Crystal record: HfW2Mo3C6 (P3m1)

HfW2Mo3C6 was built from NbW2Mo3C6 (P3m1; itself made from WC by substitution) by replacing Nb by Hf.

Method
The geometry is from r2SCAN (VASP, 520 eV cutoff) under symmetry constraints. Values from the machine-learned potential MACE-MPA-0 follow a separate relaxation.

Computing times, on virtual CPUs of a shared server
Method | k-points | One run
r2SCAN (VASP) | 12×12×2 | not given
r2SCAN (GPAW) | 12×12×2 | 2 min on 8 CPUs
revTPSS (VASP) | 12×12×2 | not given
MACE-MPA-0 | n/a | under 1 s on 1 CPU
One run is the wall time to compute the 12-atom cell from scratch, at fixed geometry with those k-points, plus any analysis of its bands, orbitals and charges, which differs between methods.

The density of states is a broadened average over interpolated bands, and can be 20% or more from the value at the Fermi level itself. The formation energy's elemental references include diamond-cubic C.

Structure
The crystal is trigonal (P3m1). Its primitive cell in extended XYZ format, in Å:
12
Lattice="1.4762 2.5569 0 1.4762 -2.5569 0 0 0 -17.0981" pbc="T T T"
C 1.476 0.852 -1.35
C 1.476 0.852 -4.123
C 1.476 0.852 -7.277
C 1.476 0.852 -10.044
C 1.476 0.852 -12.845
C 1.476 0.852 -15.652
Hf 0 0 -5.705
Mo 0 0 -17.065
Mo 0 0 -8.599
Mo 0 0 -14.253
W 0 0 -2.795
W 0 0 -11.428

Properties
Method | Formation energy (eV/atom) | Volume per atom (Å³) | Bulk modulus (GPa) | Density of states within 0.4 eV of E_F (states/eV per atom)
r2SCAN | −0.196 | 10.76 | n/a | 0.31
MACE-MPA-0 | −0.111 | 10.68 | 367 | n/a

It has no band gap in r2SCAN.

Stability
At 0 K, MACE-MPA-0 finds no imaginary vibration in a supercell of 48 atoms.